Computed properties of Mo4Al2CN (P-31m)

Mo4Al2CN was derived from Ta4Al2CN (P-3m1) by rearranging the C and N atoms into a pattern of space group P-31m, then replacing Ta by Mo.

How was it computed?
r2SCAN: meta-GGA DFT (VASP), gave the structure
PET-OMat-S: machine-learned potential, relaxed for itself

Computing times, on virtual CPUs of a shared Intel Xeon server
Method | k-points | One run
r2SCAN (VASP) | 7×7×2 | 2.6 min on 8 CPUs
v2-sregTM (VASP) | 7×7×2 | 2 min on 8 CPUs
PET-OMat-S | n/a | under 1 s on 1 CPU
One run is the wall time to compute the 24-atom cell from scratch, at fixed geometry with those k-points, plus any analysis of its bands, orbitals and charges, which differs between methods.

The formation energy's elemental references include diamond-cubic C. The density of states is a broadened average over interpolated bands, and can be 20% or more from the value at the Fermi level itself.

Where are the atoms?
data_Mo4Al2CN
_symmetry_space_group_name_H-M 'P-31m'
_symmetry_Int_Tables_number 162
_cell_length_a 5.073
_cell_length_b 5.073
_cell_length_c 13.991
_cell_angle_alpha 90
_cell_angle_beta 90
_cell_angle_gamma 120
loop_
_atom_site_label
_atom_site_fract_x
_atom_site_fract_y
_atom_site_fract_z
C1 0.3333 0.6667 0
N1 0 0 0
N2 0.3333 0.6667 0.5
C2 0 0 0.5
Al1 0 0.3331 0.249
Mo1 0 0.6671 0.0919
Mo2 0 0.3334 0.5934

What is known of its stability?
At 0 K, PET-OMat-S finds no imaginary vibration at the zone centre.

What does the calculation predict?
Property | r2SCAN | PET-OMat-S
Formation energy (eV/atom) | −0.212 | −0.215
Volume per atom (Å³) | 12.99 | 13.03
Bulk modulus (GPa) | n/a | 209
Density of states within 0.4 eV of E_F (states/eV per atom) | 0.71 | n/a

It has no band gap in r2SCAN, and the states at the Fermi level are mainly Mo d.